Relaxed structures: HgIn2PbCl4

In HgIn2PbCl4, one In atom in 6 was replaced by Cd or Sn. All runs used one cell of 24 atoms, in which the atoms and the lattice relaxed.

HgIn2PbCl4 (C2/m), relaxed in PBEsol (our DFT code):
{"group": "C2/m", "cell": {"a": 12.806, "b": 4.326, "c": 8.872, "beta": 112.71}, "sites": [["Cl", "4i", 0.1282, 0.5, 0.9405], ["Cl", "4i", 0.1641, 0, 0.3282], ["Hg", "2d", 0, 0.5, 0.5], ["In", "4i", 0.1849, 0, 0.6921], ["Pb", "2a", 0, 0, 0]]}

HgIn2PbCl4 (C2/m), relaxed in r2SCAN+SOC (our DFT code):
{"group": "C2/m", "cell": {"a": 13.112, "b": 4.375, "c": 9.026, "beta": 113.08}, "sites": [["Cl", "4i", 0.1269, 0.5, 0.9443], ["Cl", "4i", 0.1642, 0, 0.3266], ["Hg", "2d", 0, 0.5, 0.5], ["In", "4i", 0.1871, 0, 0.6919], ["Pb", "2a", 0, 0, 0]]}

HgIn2PbCl4 (C2/m), relaxed in AM05 (SIESTA):
{"group": "C2/m", "cell": {"a": 12.558, "b": 4.336, "c": 8.931, "beta": 112.91}, "sites": [["Cl", "4i", 0.1283, 0.5, 0.9345], ["Cl", "4i", 0.1631, 0, 0.3305], ["Hg", "2d", 0, 0.5, 0.5], ["In", "4i", 0.1797, 0, 0.6873], ["Pb", "2a", 0, 0, 0]]}

Cd substituting for In in HgIn2PbCl4 (C2/m), 1 in 6, relaxed in r2SCAN (our DFT code) (doubtful: the result may have an error that comes from the set-up or the analysis):
24
Lattice="3.4364 0 -8.3388 6.2615 -6.6811 -0.1111 -6.2615 -6.6811 0.1111" pbc="T T T"
Pb 3.089 -8.947 -8.163
Pb 3.089 -4.415 -8.163
Cl 1.832 -11.556 -7.926
Cl 1.832 -1.807 -7.926
In 6.493 -6.681 -6.183
Cl 4.322 -9.018 -5.582
Cl -1.731 -6.681 -5.643
Cl 4.322 -4.345 -5.582
In 0.169 -9.176 -5.449
In 0.169 -4.186 -5.449
Hg 1.743 -6.681 -4.335
Hg 1.717 -11.43 -3.938
Hg 1.717 -1.932 -3.938
Cd -2.657 -6.681 -2.768
Cl 5.333 -6.681 -2.833
Cl -0.882 -8.792 -2.713
Cl -0.882 -4.57 -2.713
In 3.337 -8.793 -2.588
In 3.337 -4.569 -2.588
Cl 1.758 -10.6 -0.442
Cl 1.758 -2.762 -0.442
Cl 1.438 -6.681 -0.312
Pb -5.634 -6.681 -0.093
Cl -2.411 -6.681 -0.014

Cd substituting for In in HgIn2PbCl4 (C2/m), 1 in 6, relaxed in PBEsol (our DFT code) (doubtful: the result may have an error that comes from the set-up or the analysis):
24
Lattice="3.3506 0 -8.1694 6.1373 -6.5721 -0.0956 -6.1373 -6.5721 0.0956" pbc="T T T"
Cl 1.004 -6.572 -8.098
Pb 3.01 -8.784 -7.999
Pb 3.01 -4.36 -7.999
Cl 1.769 -11.365 -7.778
Cl 1.769 -1.779 -7.778
In 6.334 -6.572 -5.955
Cl -1.7 -6.572 -5.526
In 0.173 -8.985 -5.437
Cl 4.239 -8.824 -5.449
Cl 4.239 -4.32 -5.449
In 0.173 -4.159 -5.437
Hg 1.674 -6.572 -4.204
Hg 1.664 -11.207 -3.866
Hg 1.664 -1.937 -3.866
Cl 5.205 -6.572 -2.797
Cl -0.883 -8.67 -2.671
Cd -2.632 -6.572 -2.699
Cl -0.883 -4.474 -2.671
In 3.205 -8.686 -2.529
In 3.205 -4.458 -2.529
Cl 1.795 -10.441 -0.389
Cl 1.795 -2.703 -0.389
Cl 1.448 -6.572 -0.348
Pb -5.532 -6.572 -0.158

Cd substituting for In in HgIn2PbCl4 (C2/m), 1 in 6, relaxed in r2SCAN+SOC (our DFT code) (doubtful: the result may have an error that comes from the set-up or the analysis):
24
Lattice="3.451 0 -8.3348 6.2515 -6.6709 -0.1261 -6.2515 -6.6709 0.1261" pbc="T T T"
Pb 3.102 -8.941 -8.143
Pb 3.102 -4.4 -8.143
Cl 1.836 -11.54 -7.917
Cl 1.836 -1.802 -7.917
In 6.54 -6.671 -6.211
Cl 4.344 -9.031 -5.577
Cl -1.719 -6.671 -5.63
Cl 4.344 -4.311 -5.577
In 0.229 -9.178 -5.387
In 0.229 -4.164 -5.387
Hg 1.74 -6.671 -4.341
Hg 1.717 -11.44 -3.938
Hg 1.717 -1.902 -3.938
Cd -2.647 -6.671 -2.766
Cl 5.311 -6.671 -2.848
Cl -0.872 -8.764 -2.711
Cl -0.872 -4.578 -2.711
In 3.324 -8.777 -2.631
In 3.324 -4.565 -2.631
Cl 1.736 -10.571 -0.457
Cl 1.736 -2.771 -0.457
Cl 1.434 -6.671 -0.295
Pb -5.618 -6.671 -0.064
Cl -2.437 -6.671 -0.049

Cd substituting for In in HgIn2PbCl4 (C2/m), 1 in 6, relaxed in HSE06 (our DFT code) (doubtful: it relaxed to a cell whose proportions differ from the given one's by over 8%):
24
Lattice="3.7127 0 -8.4992 6.7065 -6.5961 -0.1373 -6.7065 -6.5961 0.1373" pbc="T T T"
Pb 3.528 -8.801 -8.429
Cl 1.4 -6.596 -8.419
Pb 3.528 -4.391 -8.429
Cl 2.038 -11.301 -8.101
Cl 2.038 -1.892 -8.101
In 6.629 -6.596 -6.056
Cl 4.6 -8.758 -5.762
Cl -1.794 -6.596 -5.828
Cl 4.6 -4.434 -5.762
In 0.013 -8.987 -5.629
In 0.013 -4.205 -5.629
Hg 1.862 -6.596 -4.354
Hg 1.973 -11.343 -4.045
Hg 1.973 -1.849 -4.045
Cl 5.735 -6.596 -2.92
Cl -1.005 -8.694 -2.755
Cl -1.005 -4.499 -2.755
Cd -2.8 -6.596 -2.577
In 3.679 -8.736 -2.549
In 3.679 -4.457 -2.549
Cl 1.857 -10.558 -0.478
Cl 1.857 -2.635 -0.478
Cl 1.638 -6.596 -0.41
Pb -6.333 -6.596 -0.044

Cd substituting for In in HgIn2PbCl4 (C2/m), 1 in 6, relaxed in AM05 (SIESTA) (doubtful: the result may have an error that comes from the set-up or the analysis):
24
Lattice="3.3518 0 -8.1539 6.054 -6.5905 -0.1306 -6.054 -6.5905 0.1306" pbc="T T T"
Pb 3.024 -8.807 -7.99
Cl 1.049 -6.59 -8
Pb 3.024 -4.374 -7.99
Cl 1.771 -11.396 -7.802
Cl 1.771 -1.785 -7.802
In 6.363 -6.59 -5.89
Cl -1.691 -6.59 -5.465
In 0.248 -8.943 -5.39
Cl 4.248 -8.845 -5.434
Cl 4.248 -4.336 -5.434
In 0.248 -4.238 -5.39
Hg 1.606 -6.59 -4.042
Hg 1.677 -11.156 -3.898
Hg 1.677 -2.025 -3.898
Cl 5.146 -6.59 -2.87
Cl -0.892 -8.663 -2.665
Cd -2.734 -6.59 -2.656
Cl -0.892 -4.518 -2.665
In 3.147 -8.735 -2.567
In 3.147 -4.446 -2.567
Cl 1.823 -10.49 -0.426
Cl 1.453 -6.59 -0.368
Cl 1.823 -2.691 -0.426
Pb -5.44 -6.59 -0.159

Sn substituting for In in HgIn2PbCl4 (C2/m), 1 in 6, relaxed in r2SCAN (our DFT code):
24
Lattice="3.6632 0 -8.3199 6.817 -6.33 -0.0511 -6.817 -6.33 0.0511" pbc="T T T"
Pb 10.364 -6.33 -8.35
Cl 1.686 -10.401 -7.882
Cl 1.686 -2.259 -7.882
Cl 1.866 -6.33 -7.823
In 6.674 -6.33 -5.762
In 0.051 -8.518 -5.66
In 0.051 -4.142 -5.66
Cl 4.608 -8.482 -5.6
Cl 4.608 -4.178 -5.6
Cl -2.226 -6.33 -5.377
Hg 1.879 -6.33 -4.154
Hg 1.792 -10.607 -4.121
Hg 1.792 -2.053 -4.121
Sn -3.118 -6.33 -2.932
Cl -0.917 -8.388 -2.768
Cl -0.917 -4.272 -2.768
Cl 5.799 -6.33 -2.69
In 3.706 -8.529 -2.56
In 3.706 -4.131 -2.56
Cl 1.85 -10.708 -0.494
Cl 1.85 -1.952 -0.494
Cl 2.047 -6.33 -0.419
Pb 0.053 -8.426 -0.025
Pb 0.053 -4.234 -0.025

Sn substituting for In in HgIn2PbCl4 (C2/m), 1 in 6, relaxed in PBEsol (our DFT code):
24
Lattice="3.5715 0 -8.185 6.6678 -6.2092 -0.0408 -6.6678 -6.2092 0.0408" pbc="T T T"
Pb 10.162 -6.209 -8.208
Cl 1.633 -10.258 -7.696
Cl 1.752 -6.209 -7.712
Cl 1.633 -2.161 -7.696
In 0.044 -8.302 -5.589
In 6.58 -6.209 -5.646
In 0.044 -4.117 -5.589
Cl 4.476 -8.315 -5.488
Cl 4.476 -4.103 -5.488
Cl -2.236 -6.209 -5.3
Hg 1.746 -10.393 -4.061
Hg 1.814 -6.209 -4.105
Hg 1.746 -2.025 -4.061
Sn -3.028 -6.209 -2.766
Cl -0.928 -8.189 -2.73
Cl 5.706 -6.209 -2.673
Cl -0.928 -4.229 -2.73
In 3.568 -8.314 -2.542
In 3.568 -4.104 -2.542
Cl 1.898 -10.472 -0.529
Cl 2.008 -6.209 -0.464
Cl 1.898 -1.947 -0.529
Pb 0.055 -8.281 -0.01
Pb 0.055 -4.138 -0.01

Sn substituting for In in HgIn2PbCl4 (C2/m), 1 in 6, relaxed in r2SCAN+SOC (our DFT code):
24
Lattice="3.6086 0 -8.3119 6.7322 -6.3628 -0.0436 -6.7322 -6.3628 0.0436" pbc="T T T"
Pb 10.176 -6.363 -8.318
Cl 1.612 -10.37 -7.901
Cl 1.612 -2.355 -7.901
Cl 1.872 -6.363 -7.795
In 6.596 -6.363 -5.771
In 0.09 -8.56 -5.583
Cl 4.569 -8.544 -5.597
In 0.09 -4.165 -5.583
Cl 4.569 -4.182 -5.597
Cl -2.151 -6.363 -5.367
Hg 1.879 -6.363 -4.154
Hg 1.771 -10.674 -4.134
Hg 1.771 -2.052 -4.134
Sn -3.134 -6.363 -2.952
Cl -0.907 -8.479 -2.762
Cl -0.907 -4.247 -2.762
Cl 5.68 -6.363 -2.669
In 3.626 -8.577 -2.561
In 3.626 -4.149 -2.561
Cl 1.786 -10.837 -0.518
Cl 1.786 -1.889 -0.518
Cl 2.086 -6.363 -0.424
Pb 0.069 -8.474 -0.035
Pb 0.069 -4.252 -0.035

Sn substituting for In in HgIn2PbCl4 (C2/m), 1 in 6, relaxed in HSE06 (our DFT code):
24
Lattice="3.8807 0 -8.4092 7.1502 -6.3255 -0.0831 -7.1502 -6.3255 0.0831" pbc="T T T"
Pb 3.911 -8.414 -8.398
Pb 3.911 -4.237 -8.398
Cl 1.903 -10.43 -7.974
Cl 1.903 -2.221 -7.974
Cl 2.035 -6.326 -7.91
In 6.963 -6.326 -5.861
In -0.004 -8.524 -5.747
Cl 4.848 -8.47 -5.694
Cl 4.848 -4.181 -5.694
In -0.004 -4.127 -5.747
Cl -2.365 -6.326 -5.426
Hg 1.941 -10.621 -4.175
Hg 1.965 -6.326 -4.191
Hg 1.941 -2.03 -4.175
Sn -3.091 -6.326 -2.953
Cl -0.996 -8.271 -2.774
Cl -0.996 -4.38 -2.774
Cl 6.127 -6.326 -2.728
In 3.973 -8.525 -2.559
In 3.973 -4.126 -2.559
Cl 1.877 -10.646 -0.488
Cl 1.877 -2.005 -0.488
Cl 2.039 -6.326 -0.392
Pb 7.08 -6.326 -0.119

Sn substituting for In in HgIn2PbCl4 (C2/m), 1 in 6, relaxed in AM05 (SIESTA):
24
Lattice="3.585 0 -8.2407 6.6125 -6.1836 -0.0766 -6.6125 -6.1836 0.0766" pbc="T T T"
Pb 10.126 -6.184 -8.282
Cl 1.633 -10.235 -7.716
Cl 1.749 -6.184 -7.735
Cl 1.633 -2.132 -7.716
In 6.555 -6.184 -5.694
In 0.112 -8.27 -5.565
In 0.112 -4.097 -5.565
Cl 4.44 -8.3 -5.521
Cl 4.44 -4.067 -5.521
Cl -2.17 -6.184 -5.308
Hg 1.758 -10.374 -4.111
Hg 1.843 -6.184 -4.135
Hg 1.758 -1.994 -4.111
Cl -0.861 -8.19 -2.741
Sn -3.045 -6.184 -2.741
Cl 5.676 -6.184 -2.724
Cl -0.861 -4.177 -2.741
In 3.521 -8.289 -2.601
In 3.521 -4.078 -2.601
Cl 1.908 -10.424 -0.587
Cl 1.908 -1.944 -0.587
Cl 1.993 -6.184 -0.517
Pb 0.048 -8.254 -0.014
Pb 0.048 -4.113 -0.014
